Crystal record: Ti6HfNb2In3 (Cmmm)

Ti6HfNb2In3 was modelled from Ti2NbIn (P4/mmm) by replacing 33.3% of the Nb by Hf in an ordered pattern.

How was it computed?
Structure relaxed by r2SCAN in our DFT code. Relaxed separately: the hybrid HSE06 (our DFT code), PBEsol (our DFT code) and the machine-learned potential MACE-MPA-0.

Computing times, on virtual CPUs of a shared AMD EPYC server
Method | k-points | One run
r2SCAN (our DFT code) | 6×5×6 | 89 s on 1 CPU
r2SCAN (VASP) | 6×5×6 | not given
PBEsol (our DFT code) | 6×5×6 | 60 s on 1 CPU
r2SCAN+D3(BJ) (our DFT code) | 6×5×6 | 57 s on 1 CPU
TM (VASP) | 6×5×6 | not given
HISS (our DFT code) | 6×5×6 | 63 s on 8 CPUs
HSE06 (our DFT code) | 6×5×6 | 55 s on 8 CPUs
MACE-MPA-0 | n/a | under 1 s on 1 CPU
PBEsol+DMFT (w2dynamics) | 8×6×8 | not given
One run is the wall time to compute the 12-atom cell from scratch, at fixed geometry with those k-points, plus any analysis of its bands, orbitals and charges, which differs between methods. DMFT's k-points and times are for primitive cells, which can have fewer atoms, and one run covers its bands and all the iterations of its loop.

HSE06 tends to make a metal's bands too wide and its moments too large, so a GGA is often nearer to measurement. The density of states is a broadened average over interpolated bands, and can be 20% or more from the value at the Fermi level itself.

What does the calculation predict?
Property | r2SCAN | HSE06 | PBEsol | MACE-MPA-0
Formation energy (eV/atom) | −0.167 | −0.133 | −0.152 | −0.138
Volume per atom (Å³) | 18.67 | 18.68 | 18.09 | 18.85
Bulk modulus (GPa) | n/a | n/a | 115 | 103
Density of states within 0.4 eV of E_F (states/eV per atom) | 1.09 | 0.75 | 1.18 | n/a
Shear modulus (GPa) | n/a | n/a | 43 | 30
Debye temperature from elasticity (K) | n/a | n/a | 302 | 257

It has no band gap in r2SCAN, and the states at the Fermi level are mainly Ti d. It has none in HISS or HSE06 either. Dynamical mean-field theory (PBEsol+DMFT in w2dynamics; U = 3 eV and J = 0.48 eV on Nb d; U = 3.7 eV and J = 0.57 eV on Ti d) describes the paramagnet at 600 K. Such results depend on U and J. The paramagnet is a Fermi liquid. It has a mass enhancement of 1.2 and no large unscreened d moment.

What is known of its stability?
At 0 K, r2SCAN finds no imaginary vibration at the zone centre, though HSE06 finds it unstable against strain. Its r2SCAN energy of mixing from Ti2NbIn and Ti2HfIn in the P4/mmm structure is +9 meV/atom.

Where are the atoms?
data_Ti6HfNb2In3
_symmetry_space_group_name_H-M 'Cmmm'
_symmetry_Int_Tables_number 65
_cell_length_a 4.781
_cell_length_b 14.291
_cell_length_c 6.558
_cell_angle_alpha 90
_cell_angle_beta 90
_cell_angle_gamma 90
loop_
_atom_site_label
_atom_site_fract_x
_atom_site_fract_y
_atom_site_fract_z
Ti1 0 0 0.2402
Ti2 0 0.3277 0.2305
Hf1 0 0.5 0
Nb1 0 0.1614 0
In1 0 0.5 0.5
In2 0 0.1652 0.5